Orthorhombic Ag4Cd2InGa from first principles

Ag4Cd2InGa was modelled from Ag2ZnIn (I4/mmm) by replacing 50% of the In by Ga in an ordered pattern, then replacing Zn by Cd.

How was it computed?
We optimised the atoms and lattice with plane-wave r2SCAN in our DFT code, keeping the symmetry. For comparison we relaxed it with the hybrid HSE06 (our DFT code) and PBEsol (our DFT code).

Computing times, on virtual CPUs of a shared AMD EPYC server
Method | k-points | One run
r2SCAN (our DFT code) | 9×9×7 | 1.9 min on 1 CPU
PBEsol (our DFT code) | 9×9×7 | 53 s on 1 CPU
r2SCAN+SOC (our DFT code) | 9×9×7 | 86 s on 4 CPUs
HSE06 (our DFT code) | 7×7×6 | 55 s on 8 CPUs
One run is the wall time to compute the 8-atom cell from scratch, at fixed geometry with those k-points, plus any analysis of its bands, orbitals and charges, which differs between methods.

HSE06 tends to make a metal's bands too wide and its moments too large, so a GGA is often nearer to measurement. The density of states is a broadened average over interpolated bands, and can be 20% or more from the value at the Fermi level itself.

Where are the atoms?
The crystal is orthorhombic (Cmmm). Its primitive cell in JSON:
{"lattice_angstrom": [[0.0, 3.8372, -3.1234], [0.0, -3.8372, -3.1234], [-6.2358, 0.0, 0.0]], "species": ["Cd", "Cd", "Ag", "Ag", "Ag", "Ag", "Ga", "In"], "fractional": [[0.0, 0.0, 0.0], [0.5, 0.5, 0.5], [0.0, 0.5, 0.7577], [0.5, 0.0, 0.2423], [0.0, 0.5, 0.2423], [0.5, 0.0, 0.7577], [0.5, 0.5, 0.0], [0.0, 0.0, 0.5]]}

What is known of its stability?
At 0 K, r2SCAN finds no imaginary vibration at the zone centre.

What does the calculation predict?
Method | Formation energy (eV/atom) | Volume per atom (Å³) | Bulk modulus (GPa) | Density of states at E_F (states/eV per atom)
r2SCAN | 0.004 | 18.68 | n/a | 0.25
HSE06 | −0.026 | 19.03 | 70 | 0.23
PBEsol | −0.026 | 18.10 | 88 | 0.26

It has no band gap in r2SCAN. It has none in HSE06 either. BEEF-vdW in the program VASP disagrees on the volume per atom, giving 20.37 Å³. Local-orbital vdW-DF-cx in the program SIESTA has no result, as it relaxes the parent to another structure.